Relaxed structures: MgTe

Films of MgTe with (11-20) faces were cut to different thicknesses. Each has the bulk's composition, and bare surfaces. The in-plane lattice was held at the bulk's, and all atoms relaxed.

The (11-20) surface of MgTe (P63/mmc), 6.3 Å film, relaxed in HSE06:
12
Lattice="6.8384 0 0 0 7.2703 0 0 0 17.1815" pbc="T T F"
Te 5.129 1.497 6.25
Te 1.71 5.774 6.25
Mg 0 3.635 6.761
Mg 3.419 3.635 6.761
Mg 0 0 8.591
Mg 3.419 0 8.591
Te 1.71 2.24 8.591
Te 5.129 5.03 8.591
Mg 0 3.635 10.42
Mg 3.419 3.635 10.42
Te 5.129 1.497 10.932
Te 1.71 5.774 10.932

The (11-20) surface of MgTe (P63/mmc), 6.3 Å film, relaxed in PBEsol:
12
Lattice="6.8145 0 0 0 7.2383 0 0 0 17.1815" pbc="T T F"
Te 5.111 1.457 6.269
Te 1.704 5.781 6.269
Mg 0 3.619 6.765
Mg 3.407 3.619 6.765
Mg 0 0 8.591
Mg 3.407 0 8.591
Te 1.704 2.243 8.591
Te 5.111 4.995 8.591
Mg 0 3.619 10.417
Mg 3.407 3.619 10.417
Te 5.111 1.457 10.912
Te 1.704 5.781 10.912

The (11-20) surface of MgTe (P63/mmc), 6.3 Å film, relaxed in r2SCAN:
12
Lattice="6.865 0 0 0 7.289 0 0 0 17.1815" pbc="T T F"
Te 5.149 1.505 6.246
Te 1.716 5.784 6.246
Mg 0 3.645 6.764
Mg 3.432 3.645 6.764
Mg 0 0 8.591
Mg 3.432 0 8.591
Te 1.716 2.243 8.591
Te 5.149 5.046 8.591
Mg 0 3.645 10.417
Mg 3.432 3.645 10.417
Te 5.149 1.505 10.936
Te 1.716 5.784 10.936

The (11-20) surface of MgTe (P63/mmc), 8.4 Å film, relaxed in HSE06:
16
Lattice="6.8384 0 0 0 7.2703 0 0 0 19.2722" pbc="T T F"
Te 5.129 1.818 5.539
Te 1.71 5.453 5.539
Mg 0 0 6.956
Mg 3.419 0 6.956
Mg 0 3.635 6.956
Mg 3.419 3.635 6.956
Te 1.71 1.818 8.358
Te 5.129 5.453 8.358
Te 5.129 1.818 10.915
Te 1.71 5.453 10.915
Mg 0 0 12.316
Mg 3.419 0 12.316
Mg 0 3.635 12.316
Mg 3.419 3.635 12.316
Te 1.71 1.818 13.733
Te 5.129 5.453 13.733

The (11-20) surface of MgTe (P63/mmc), 8.4 Å film, relaxed in PBEsol:
16
Lattice="6.8145 0 0 0 7.2383 0 0 0 19.2722" pbc="T T F"
Te 5.111 1.81 5.798
Te 1.704 5.429 5.798
Mg 0 0 7.233
Mg 3.407 0 7.233
Mg 0 3.619 7.234
Mg 3.407 3.619 7.234
Te 1.704 1.81 8.642
Te 5.111 5.429 8.642
Te 5.111 1.81 10.63
Te 1.704 5.429 10.63
Mg 0 0 12.039
Mg 3.407 0 12.039
Mg 0 3.619 12.039
Mg 3.407 3.619 12.039
Te 1.704 1.81 13.474
Te 5.111 5.429 13.474

The (11-20) surface of MgTe (P63/mmc), 8.4 Å film, relaxed in r2SCAN:
16
Lattice="6.865 0 0 0 7.289 0 0 0 19.2722" pbc="T T F"
Te 5.149 1.822 5.585
Te 1.716 5.467 5.585
Mg 0 0 6.993
Mg 3.432 0 6.993
Mg 0 3.645 6.993
Mg 3.432 3.645 6.993
Te 1.716 1.822 8.384
Te 5.149 5.467 8.384
Te 5.149 1.822 10.888
Te 1.716 5.467 10.888
Mg 0 0 12.279
Mg 3.432 0 12.279
Mg 0 3.645 12.279
Mg 3.432 3.645 12.279
Te 1.716 1.822 13.687
Te 5.149 5.467 13.687

The (11-20) surface of MgTe (P63/mmc), 10.5 Å film, relaxed in HSE06:
20
Lattice="6.8384 0 0 0 7.2703 0 0 0 21.363" pbc="T T F"
Te 5.129 1.473 6.222
Te 1.71 5.797 6.222
Mg 0 3.635 6.876
Mg 3.419 3.635 6.876
Mg 0 0 8.346
Mg 3.419 0 8.346
Te 1.71 2.303 8.664
Te 5.129 4.968 8.664
Te 5.129 1.248 10.681
Mg 0 3.635 10.681
Mg 3.419 3.635 10.681
Te 1.71 6.022 10.681
Te 1.71 2.303 12.699
Te 5.129 4.968 12.699
Mg 0 0 13.017
Mg 3.419 0 13.017
Mg 0 3.635 14.487
Mg 3.419 3.635 14.487
Te 5.129 1.473 15.141
Te 1.71 5.797 15.141

The (11-20) surface of MgTe (P63/mmc), 10.5 Å film, relaxed in PBEsol:
20
Lattice="6.8145 0 0 0 7.2383 0 0 0 21.363" pbc="T T F"
Te 5.111 1.443 6.248
Te 1.704 5.795 6.248
Mg 0 3.619 6.892
Mg 3.407 3.619 6.892
Mg 0 0 8.369
Mg 3.407 0 8.369
Te 1.704 2.296 8.686
Te 5.111 4.942 8.686
Te 5.111 1.228 10.681
Mg 0 3.619 10.681
Mg 3.407 3.619 10.681
Te 1.704 6.01 10.681
Te 1.704 2.296 12.677
Te 5.111 4.942 12.677
Mg 0 0 12.994
Mg 3.407 0 12.994
Mg 0 3.619 14.471
Mg 3.407 3.619 14.471
Te 5.111 1.443 15.115
Te 1.704 5.795 15.115

The (11-20) surface of MgTe (P63/mmc), 10.5 Å film, relaxed in r2SCAN:
20
Lattice="6.865 0 0 0 7.289 0 0 0 21.363" pbc="T T F"
Te 5.149 1.48 6.214
Te 1.716 5.809 6.214
Mg 0 3.645 6.87
Mg 3.432 3.645 6.87
Mg 0 0 8.337
Mg 3.432 0 8.337
Te 1.716 2.307 8.654
Te 5.149 4.982 8.654
Te 5.149 1.256 10.681
Mg 0 3.645 10.681
Mg 3.432 3.645 10.681
Te 1.716 6.033 10.681
Te 1.716 2.307 12.709
Te 5.149 4.982 12.709
Mg 0 0 13.026
Mg 3.432 0 13.026
Mg 0 3.645 14.493
Mg 3.432 3.645 14.493
Te 5.149 1.48 15.149
Te 1.716 5.809 15.149

The (11-20) surface of MgTe (P63/mmc), 12.5 Å film, relaxed in HSE06:
24
Lattice="6.8384 0 0 0 7.2703 0 0 0 23.4537" pbc="T T F"
Te 5.129 1.818 5.004
Te 1.71 5.453 5.004
Mg 0 0 6.42
Mg 3.419 0 6.42
Mg 0 3.635 6.42
Mg 3.419 3.635 6.42
Te 1.71 1.818 7.82
Te 5.129 5.453 7.82
Te 5.129 1.818 10.324
Te 1.71 5.453 10.324
Mg 0 0 11.727
Mg 3.419 0 11.727
Mg 0 3.635 11.727
Mg 3.419 3.635 11.727
Te 1.71 1.818 13.129
Te 5.129 5.453 13.129
Te 5.129 1.818 15.634
Te 1.71 5.453 15.634
Mg 0 0 17.034
Mg 3.419 0 17.034
Mg 0 3.635 17.034
Mg 3.419 3.635 17.034
Te 1.71 1.818 18.45
Te 5.129 5.453 18.45

The (11-20) surface of MgTe (P63/mmc), 12.5 Å film, relaxed in PBEsol:
24
Lattice="6.8145 0 0 0 7.2383 0 0 0 23.4537" pbc="T T F"
Te 5.111 1.81 5.497
Te 1.704 5.428 5.497
Mg 0 0 6.933
Mg 3.407 0 6.933
Mg 0 3.619 6.934
Mg 3.407 3.619 6.934
Te 1.704 1.809 8.342
Te 5.111 5.429 8.342
Te 5.111 1.81 10.31
Te 1.704 5.428 10.31
Mg 0 0 11.726
Mg 3.407 0 11.726
Mg 0 3.619 11.728
Mg 3.407 3.619 11.728
Te 1.704 1.809 13.144
Te 5.111 5.429 13.144
Te 5.111 1.81 15.111
Te 1.704 5.428 15.111
Mg 0 0 16.52
Mg 3.407 0 16.52
Mg 0 3.619 16.52
Mg 3.407 3.619 16.52
Te 1.704 1.809 17.957
Te 5.111 5.429 17.957

The (11-20) surface of MgTe (P63/mmc), 12.5 Å film, relaxed in r2SCAN:
24
Lattice="6.865 0 0 0 7.289 0 0 0 23.4537" pbc="T T F"
Te 5.149 1.822 5.051
Te 1.716 5.467 5.051
Mg 0 0 6.459
Mg 3.432 0 6.459
Mg 0 3.645 6.458
Mg 3.432 3.645 6.458
Te 1.716 1.822 7.849
Te 5.149 5.467 7.849
Te 5.149 1.822 10.333
Te 1.716 5.467 10.333
Mg 0 0 11.727
Mg 3.432 0 11.727
Mg 0 3.645 11.727
Mg 3.432 3.645 11.727
Te 1.716 1.822 13.121
Te 5.149 5.467 13.121
Te 5.149 1.822 15.604
Te 1.716 5.467 15.604
Mg 0 0 16.995
Mg 3.432 0 16.995
Mg 0 3.645 16.995
Mg 3.432 3.645 16.995
Te 1.716 1.822 18.403
Te 5.149 5.467 18.403
